Relaxed structures: Sr3Ni2O5

Biaxial strain was applied to Sr3Ni2O5 in the (100) plane. Positive strain is tensile. Indices refer to the conventional cell of the ordered crystal (Immm). The atoms and the rest of the lattice relaxed, so that the only stress is the imposed one.

Sr3Ni2O5 (Immm), -2.4% biaxial strain in the (100) plane, spin-polarized, relaxed in PBE (Quantum ESPRESSO):
{"group": "Immm", "cell": {"a": 3.64, "b": 3.733, "c": 19.883}, "sites": [["Ni", "4i", 0, 0, 0.0964], ["O", "2a", 0, 0, 0], ["O", "4i", 0, 0, 0.1919], ["O", "4j", 0, 0.5, 0.0953], ["Sr", "2c", 0, 0, 0.5], ["Sr", "4i", 0, 0, 0.3149]]}

Sr3Ni2O5 (Immm), -1.2% biaxial strain in the (100) plane, spin-polarized, relaxed in PBE (Quantum ESPRESSO):
{"group": "Immm", "cell": {"a": 3.609, "b": 3.779, "c": 20.128}, "sites": [["Ni", "4i", 0, 0, 0.096], ["O", "2a", 0, 0, 0], ["O", "4i", 0, 0, 0.1912], ["O", "4j", 0, 0.5, 0.0954], ["Sr", "2c", 0, 0, 0.5], ["Sr", "4i", 0, 0, 0.3148]]}

Sr3Ni2O5 (Immm), +1.2% biaxial strain in the (100) plane, spin-polarized, relaxed in PBE (Quantum ESPRESSO):
{"group": "Immm", "cell": {"a": 3.551, "b": 3.87, "c": 20.617}, "sites": [["Ni", "4i", 0, 0, 0.0951], ["O", "2a", 0, 0, 0], ["O", "4i", 0, 0, 0.1893], ["O", "4j", 0, 0.5, 0.0952], ["Sr", "2c", 0, 0, 0.5], ["Sr", "4i", 0, 0, 0.3153]]}

Sr3Ni2O5 (Immm), +2.4% biaxial strain in the (100) plane, spin-polarized, relaxed in PBE (Quantum ESPRESSO):
{"group": "Immm", "cell": {"a": 3.526, "b": 3.916, "c": 20.861}, "sites": [["Ni", "4i", 0, 0, 0.0945], ["O", "2a", 0, 0, 0], ["O", "4i", 0, 0, 0.1879], ["O", "4j", 0, 0.5, 0.0949], ["Sr", "2c", 0, 0, 0.5], ["Sr", "4i", 0, 0, 0.3162]]}

Sr3Ni2O5 (Immm), +2.4% biaxial strain in the (100) plane, other dimensions held, spin-polarized, relaxed in PBE (Quantum ESPRESSO):
{"group": "Immm", "cell": {"a": 3.577, "b": 3.916, "c": 20.861}, "sites": [["Ni", "4i", 0, 0, 0.0946], ["O", "2a", 0, 0, 0], ["O", "4i", 0, 0, 0.188], ["O", "4j", 0, 0.5, 0.095], ["Sr", "2c", 0, 0, 0.5], ["Sr", "4i", 0, 0, 0.3162]]}
